Relaxed structures: Pb3ZrTi2O9

In Pb3ZrTi2O9, every Ti atom was replaced by Sn or Hf. Each began in the structure of Pb3ZrTi2O9, and the atoms and the lattice relaxed within its symmetry.

Pb3ZrTi2O9 (Cmmm), unstable to distortion according to a learned potential, relaxed in r2SCAN (VASP):
{"group": "Cmmm", "cell": {"a": 5.68, "b": 17.022, "c": 4.037}, "sites": [["O", "2b", 0, 0.5, 0], ["O", "4f", 0.25, 0.25, 0.5], ["O", "4i", 0, 0.1731, 0], ["O", "8q", 0.236, 0.0863, 0.5], ["Pb", "2a", 0, 0, 0], ["Pb", "4i", 0, 0.3213, 0], ["Ti", "4j", 0, 0.166, 0.5], ["Zr", "2c", 0, 0.5, 0.5]]}

Pb3ZrSn2O9 (Cmmm), unstable to distortion according to a learned potential, relaxed in PBEsol (VASP):
{"group": "Cmmm", "cell": {"a": 5.785, "b": 17.407, "c": 4.111}, "sites": [["O", "2b", 0, 0.5, 0], ["O", "4f", 0.25, 0.25, 0.5], ["O", "4i", 0, 0.1748, 0], ["O", "8q", 0.2445, 0.0834, 0.5], ["Pb", "2a", 0, 0, 0], ["Pb", "4i", 0, 0.3252, 0], ["Sn", "4j", 0, 0.1659, 0.5], ["Zr", "2c", 0, 0.5, 0.5]]}

Pb3ZrHf2O9 (Cmmm), unstable to distortion according to a learned potential, relaxed in PBEsol (VASP):
{"group": "Cmmm", "cell": {"a": 5.829, "b": 17.532, "c": 4.11}, "sites": [["Hf", "4j", 0, 0.1655, 0.5], ["O", "2b", 0, 0.5, 0], ["O", "4f", 0.25, 0.25, 0.5], ["O", "4i", 0, 0.1749, 0], ["O", "8q", 0.2442, 0.0832, 0.5], ["Pb", "2a", 0, 0, 0], ["Pb", "4i", 0, 0.3244, 0], ["Zr", "2c", 0, 0.5, 0.5]]}

Pb3ZrSn2O9 (Cmmm), held on the lattice of Pb3ZrTi2O9, relaxed in r2SCAN (VASP):
{"group": "Cmmm", "cell": {"a": 5.68, "b": 17.021, "c": 4.037}, "sites": [["O", "2b", 0, 0.5, 0], ["O", "4f", 0.25, 0.25, 0.5], ["O", "4i", 0, 0.1706, 0], ["O", "8q", 0.2458, 0.0842, 0.5], ["Pb", "2a", 0, 0, 0], ["Pb", "4i", 0, 0.3299, 0], ["Sn", "4j", 0, 0.1671, 0.5], ["Zr", "2c", 0, 0.5, 0.5]]}

Pb3ZrSn2O9 (Cmmm), held on the lattice of Pb3ZrTi2O9, relaxed in PBEsol (VASP):
{"group": "Cmmm", "cell": {"a": 5.65, "b": 16.942, "c": 4.02}, "sites": [["O", "2b", 0, 0.5, 0], ["O", "4f", 0.25, 0.25, 0.5], ["O", "4i", 0, 0.1704, 0], ["O", "8q", 0.2463, 0.084, 0.5], ["Pb", "2a", 0, 0, 0], ["Pb", "4i", 0, 0.3301, 0], ["Sn", "4j", 0, 0.1669, 0.5], ["Zr", "2c", 0, 0.5, 0.5]]}
